Relaxed structures: KMgF3

In KMgF3, a fraction x of the K atoms was replaced by Cs. Every composition used one cell of 10 atoms with 2 of these sites, and the atoms and the lattice relaxed.

KMgF3 (Pm-3m), relaxed in PBE+D3 (GPAW):
{"group": "Pm-3m", "cell": {"a": 4.039}, "sites": [["F", "3c", 0, 0.5, 0.5], ["K", "1a", 0, 0, 0], ["Mg", "1b", 0.5, 0.5, 0.5]]}

KMgF3 (Pm-3m), relaxed in vdW-DF-C09 (SIESTA):
{"group": "Pm-3m", "cell": {"a": 4.013}, "sites": [["F", "3c", 0, 0.5, 0.5], ["K", "1a", 0, 0, 0], ["Mg", "1b", 0.5, 0.5, 0.5]]}

CsKMg2F6 (Fm-3m), relaxed in PBE+D3 (GPAW):
{"group": "Fm-3m", "cell": {"a": 8.294}, "sites": [["Cs", "4a", 0, 0, 0], ["F", "24d", 0, 0.25, 0.25], ["K", "4b", 0, 0, 0.5], ["Mg", "8c", 0.25, 0.25, 0.25]]}

CsKMg2F6 (Fm-3m), relaxed in vdW-DF-C09 (SIESTA):
{"group": "Fm-3m", "cell": {"a": 8.226}, "sites": [["Cs", "4a", 0, 0, 0], ["F", "24d", 0, 0.25, 0.25], ["K", "4b", 0, 0, 0.5], ["Mg", "8c", 0.25, 0.25, 0.25]]}

CsMgF3 (Pm-3m), relaxed in PBEsol (VASP):
{"group": "Pm-3m", "cell": {"a": 4.174}, "sites": [["Cs", "1a", 0, 0, 0], ["F", "3c", 0, 0.5, 0.5], ["Mg", "1b", 0.5, 0.5, 0.5]]}

CsMgF3 (Pm-3m), relaxed in vdW-DF-C09 (SIESTA):
{"group": "Pm-3m", "cell": {"a": 4.197}, "sites": [["Cs", "1a", 0, 0, 0], ["F", "3c", 0, 0.5, 0.5], ["Mg", "1b", 0.5, 0.5, 0.5]]}
